Relaxed structures: SnSiGe2

One point defect at a time was put into SnSiGe2: Ge-on-Sn antisite (site 2 of 2); F interstitial; O interstitial. The perfect cell has 32 atoms. Its lattice was held, and the atoms relaxed.

A neutral Ge-on-Sn antisite (site 2 of 2) in SnSiGe2 (R3m), 32-atom cell, relaxed in PBEsol:
{"group": "R3m", "cell": {"a": 8.236, "c": 40.52}, "sites": [["Ge", "3a", 0, 0, 0.1865], ["Ge", "3a", 0, 0, 0.4437], ["Ge", "3a", 0, 0, 0.6921], ["Ge", "3a", 0, 0, 0.7538], ["Ge", "3a", 0, 0, 0.9316], ["Ge", "9b", 0.0125, 0.5062, 0.4425], ["Ge", "9b", 0.1667, 0.3335, 0.5207], ["Ge", "9b", 0.1671, 0.3341, 0.0212], ["Ge", "9b", 0.1675, 0.3349, 0.2651], ["Si", "3a", 0, 0, 0.2469], ["Si", "3a", 0, 0, 0.5026], ["Si", "9b", 0.0023, 0.5012, 0.502], ["Si", "9b", 0.1667, 0.3334, 0.5802], ["Sn", "3a", 0, 0, 0.997], ["Sn", "9b", 0.0001, 0.5, 0.7526], ["Sn", "9b", 0.169, 0.3381, 0.331]]}

A neutral F interstitial in SnSiGe2 (R3m), 32-atom cell, relaxed in PBEsol:
{"group": "R3m", "cell": {"a": 8.236, "c": 40.52}, "sites": [["F", "3a", 0, 0, 0.6215], ["Ge", "3a", 0, 0, 0.1879], ["Ge", "3a", 0, 0, 0.4442], ["Ge", "3a", 0, 0, 0.6887], ["Ge", "3a", 0, 0, 0.9306], ["Ge", "9b", 0.0001, 0.5001, 0.4444], ["Ge", "9b", 0.0006, 0.5003, 0.9309], ["Ge", "9b", 0.1672, 0.3344, 0.5212], ["Ge", "9b", 0.1676, 0.3352, 0.0214], ["Si", "3a", 0, 0, 0.247], ["Si", "3a", 0, 0, 0.5033], ["Si", "9b", 0.0008, 0.5004, 0.2474], ["Si", "9b", 0.1672, 0.3343, 0.8365], ["Sn", "3a", 0, 0, 0.7529], ["Sn", "3a", 0, 0, 0.9964], ["Sn", "9b", 0.0007, 0.5003, 0.7526], ["Sn", "9b", 0.1678, 0.3356, 0.3293]]}

A neutral O interstitial in SnSiGe2 (R3m), 32-atom cell, relaxed in PBEsol:
33
Lattice="4.118 7.1327 0 4.118 -7.1327 0 0 -4.7551 -13.5066" pbc="T T T"
Sn 2.118 -8.294 -13.307
Sn 6.104 -8.305 -13.288
Sn 4.101 2.309 -13.344
O 4.317 -6.218 -10.974
Ge 4.129 -4.414 -10.919
Ge 6.154 -1.327 -10.654
Ge 4.088 2.241 -10.697
Ge 2.095 -1.433 -10.642
Si 4.151 -7.496 -9.975
Si 2.031 -3.733 -9.93
Si 6.196 -3.629 -9.942
Si 4.098 -0.139 -9.944
Ge 4.116 -7.156 -7.599
Ge 2.051 -3.638 -7.527
Ge 6.172 -3.622 -7.537
Ge 4.111 -0.064 -7.539
Si 4.113 -9.527 -6.865
Si 4.11 -2.437 -6.818
Si 2.056 1.133 -6.82
Si 6.172 1.121 -6.812
Ge 4.113 4.792 -4.489
Ge 4.107 -2.42 -4.428
Ge 2.051 1.149 -4.431
Ge 6.173 1.126 -4.422
Sn 4.117 2.413 -3.557
Sn 4.107 -4.796 -3.439
Sn 2.06 -1.222 -3.418
Sn 6.161 -1.243 -3.404
Ge 4.109 2.691 -0.972
Ge 4.112 -4.819 -0.817
Ge 2.119 -1.15 -0.791
Ge 6.083 -1.162 -0.776
Sn 4.101 0.319 -0.031
